Na3Li5Te4 (P-43m)

Na3Li5Te4 was built from Li2Te (Fm-3m) by replacing 37.5% of the Li by Na in an ordered pattern.

VASP relaxed the cell in PBEsol, with PBE PAW potentials (Li_sv, Na_pv, Te), a 520 eV cutoff, Gaussian smearing of 0.02 eV. That geometry also served for the hybrid HSE06 (VASP). A copy was also relaxed with the machine-learned potential PET-OMat-S and r2SCAN (VASP).

Computing times, on virtual CPUs of a shared Intel Xeon server
Method | k-points | One run
PBEsol (VASP) | 4×4×4 | 74 s on 1 CPU
r2SCAN (VASP) | 4×4×4 | 3 min on 1 CPU
HSE06 (VASP) | 2×2×2 | 4 min on 1 CPU
HSE06+BSE (VASP) | 4×4×4 | 32 min on 16 CPUs
PET-OMat-S | n/a | under 1 s on 1 CPU
One run is the wall time to compute the 12-atom cell from scratch, at fixed geometry with those k-points, plus any analysis of its bands, orbitals and charges, which differs between methods. The time of a method with +BSE in its name includes its semilocal bands and screening, but not the run whose gap it borrows.

Spin-orbit coupling is left out of the properties listed below, though the crystal holds Te.

Band gap (eV): PBEsol gives 2.55, HSE06 gives 3.45, r2SCAN gives 3.14
Formation energy (eV/atom): PBEsol gives −0.937, PET-OMat-S gives −0.971, r2SCAN gives −1.147
Volume per atom (Å³): PBEsol gives 26.12, PET-OMat-S gives 26.96, r2SCAN gives 26.62
Mean static permittivity: PBEsol gives 9.2
Bulk modulus (GPa): PBEsol gives 24, PET-OMat-S gives 23
Harmonic-mean electron mass (m_e): PBEsol gives 0.240, r2SCAN gives 0.400

In PBEsol the gap is direct in this ordered cell; the valence edge is mainly Te p; the conduction edge is mainly Te s. Excitons were added by the Bethe-Salpeter equation (HSE06+BSE, in VASP), on r2SCAN bands moved rigidly to the gap of HSE06. The equation's k-mesh and limited bands can put its refractive index 5% off, or 10% near the absorption edge. HSE06's gap is often 1 to 3 eV too narrow in a wide-gap crystal, and about 1 eV in a thin film, which puts the excitons too low by as much, and an index up to 15% too high. In HSE06+BSE, the mean refractive index at 589 nm is 2.53.

At 0 K, PBEsol finds no imaginary vibration at the zone centre. Its PBEsol energy of mixing from Li2Te and Na2Te in the Fm-3m structure is +42 meV/atom.

data_Na3Li5Te4
_symmetry_space_group_name_H-M 'P-43m'
_symmetry_Int_Tables_number 215
_cell_length_a 6.793
_cell_length_b 6.793
_cell_length_c 6.793
_cell_angle_alpha 90
_cell_angle_beta 90
_cell_angle_gamma 90
loop_
_atom_site_label
_atom_site_fract_x
_atom_site_fract_y
_atom_site_fract_z
Na1 0 0.5 0.5
Li1 0 0 0
Li2 0 0 0.5
Li3 0.5 0.5 0.5
Te1 0.2399 0.2399 0.2399